Relaxed structures: AsFeO3

In AsFeO3, one As atom in 6 was replaced by Ti or Sn. All runs used one cell of 30 atoms, in which the atoms and the lattice relaxed.

Ti substituting for As in AsFeO3 (R3m), 1 in 6, spin-polarized, relaxed in PBE (VASP):
30
Lattice="-5.7967 -0.2141 -0.1627 -2.713 4.7023 -0.0189 -0.4377 -0.1941 -15.2077" pbc="T T T"
O -4.149 0.87 -14.927
O -1.481 0.914 -14.78
O -2.73 3.132 -14.782
As -5.222 3.277 -13.304
Fe -2.316 1.829 -13.202
O -6.631 2.459 -12.366
O -2.372 0.07 -12.202
O -3.876 2.599 -12.227
Ti -4.117 3.903 -10.676
Fe -6.818 2.334 -10.447
O -1.101 0.802 -9.689
O -2.585 3.34 -9.708
O -5.362 3.193 -9.64
As -3.579 1.075 -8.267
Fe -3.337 4.35 -8.008
O -4.948 0.285 -7.375
O -2.245 0.402 -7.158
O -3.499 2.573 -7.166
As -5.969 2.836 -5.804
Fe -3.017 1.408 -5.485
O -4.649 2.151 -4.676
O -1.54 2.267 -4.719
O -5.9 4.329 -4.686
As -5.686 -0.123 -3.316
Fe -5.449 3.149 -3.02
O -3.963 3.998 -2.25
O -5.63 1.369 -2.19
O -7.074 3.903 -2.201
As -2.367 1.837 -0.695
Fe -5.179 0.187 -0.541
